Relaxed structures: Ti2AlO5

In Ti2AlO5, every Ti atom was replaced by Zr or Hf. Each began in the structure of Ti2AlO5, and the atoms and the lattice relaxed within its symmetry.

Ti2AlO5 (Cmcm), relaxed in PBEsol (GPAW):
{"group": "Cmcm", "cell": {"a": 3.772, "b": 9.461, "c": 9.682}, "sites": [["Al", "4c", 0, 0.1874, 0.75], ["O", "4c", 0, 0.2617, 0.25], ["O", "8f", 0, 0.0481, 0.6163], ["O", "8f", 0, 0.3117, 0.5887], ["Ti", "8f", 0, 0.1429, 0.0624]]}

Zr2AlO5 (Cmcm), relaxed in PBEsol (GPAW) (doubtful: two programs disagree under PBEsol):
{"group": "Cmcm", "cell": {"a": 3.852, "b": 10.54, "c": 9.776}, "sites": [["Al", "4c", 0, 0.1815, 0.75], ["O", "4c", 0, 0.2735, 0.25], ["O", "8f", 0, 0.0586, 0.6165], ["O", "8f", 0, 0.302, 0.5887], ["Zr", "8f", 0, 0.1315, 0.0815]]}

Hf2AlO5 (Cmcm), relaxed in PBEsol (GPAW) (doubtful: two programs disagree under PBEsol):
{"group": "Cmcm", "cell": {"a": 3.842, "b": 10.551, "c": 9.722}, "sites": [["Al", "4c", 0, 0.1792, 0.75], ["Hf", "8f", 0, 0.1319, 0.0836], ["O", "4c", 0, 0.2755, 0.25], ["O", "8f", 0, 0.0584, 0.6147], ["O", "8f", 0, 0.301, 0.587]]}

Hf2AlO5 (Cmcm), held on the lattice of Ti2AlO5, relaxed in r2SCAN (VASP):
{"group": "Cmcm", "cell": {"a": 3.774, "b": 9.488, "c": 9.658}, "sites": [["Al", "4c", 0, 0.1779, 0.75], ["Hf", "8f", 0, 0.1497, 0.0661], ["O", "4c", 0, 0.2824, 0.25], ["O", "8f", 0, 0.049, 0.6192], ["O", "8f", 0, 0.3107, 0.6055]]}

Hf2AlO5 (Cmcm), held on the lattice of Ti2AlO5, relaxed in PBEsol (GPAW):
{"group": "Cmcm", "cell": {"a": 3.772, "b": 9.462, "c": 9.681}, "sites": [["Al", "4c", 0, 0.1787, 0.75], ["Hf", "8f", 0, 0.1502, 0.0652], ["O", "4c", 0, 0.2827, 0.25], ["O", "8f", 0, 0.0487, 0.6196], ["O", "8f", 0, 0.3115, 0.6061]]}
